Ag10Au2In3Sn (Pmmm)

Ag10Au2In3Sn was modelled from Pd5AuIn2 (I4/mmm) by replacing 25% of the In by Bi in an ordered pattern, then replacing Pd by Ag, then replacing Bi by Sn.

Method
The geometry is from r2SCAN (VASP, 450 eV cutoff) under symmetry constraints. Values from PBEsol (VASP) and the machine-learned potential MACE-MPA-0 follow a separate relaxation.

Computing times, on virtual CPUs of a shared Intel Xeon server
Method | k-points | One run
r2SCAN (VASP) | 5×5×4 | not given
r2SCAN (GPAW) | 5×5×4 | 29 min on 8 CPUs
PBEsol (VASP) | 5×5×4 | not given
MACE-MPA-0 | n/a | under 1 s on 1 CPU
One run is the wall time to compute the 16-atom cell from scratch, at fixed geometry with those k-points, plus any analysis of its bands, orbitals and charges, which differs between methods.

The density of states is a broadened average over interpolated bands, and can be 20% or more from the value at the Fermi level itself.

Structure
The crystal is orthorhombic (Pmmm). Its primitive cell in extended XYZ format, in Å:
16
Lattice="0 5.8461 0 5.8652 0 0 0 0 -8.654" pbc="T T T"
Ag 0 0 0
Ag 2.933 2.923 -4.327
Ag 1.473 1.455 -6.481
Ag 4.392 4.391 -2.173
Ag 4.392 1.455 -6.481
Ag 1.473 4.391 -2.173
Ag 1.473 1.455 -2.173
Ag 4.392 4.391 -6.481
Ag 1.473 4.391 -6.481
Ag 4.392 1.455 -2.173
Sn 0 2.923 0
In 2.933 0 -4.327
In 2.933 0 0
In 0 2.923 -4.327
Au 0 0 -4.327
Au 2.933 2.923 0

Properties
Property | r2SCAN | PBEsol | MACE-MPA-0
Formation energy (eV/atom) | −0.043 | −0.066 | −0.062
Volume per atom (Å³) | 18.55 | 17.86 | 19.11
Bulk modulus (GPa) | n/a | n/a | 75
Density of states within 0.4 eV of E_F (states/eV per atom) | 0.33 | 0.34 | n/a

It has no band gap in r2SCAN. With 7×7×5 k-points in place of 5×5×4, r2SCAN gives a density of states within 0.4 eV of E_F of 0.29 states/eV per atom.

Stability
At 0 K, MACE-MPA-0 finds no imaginary vibration in a supercell of 64 atoms.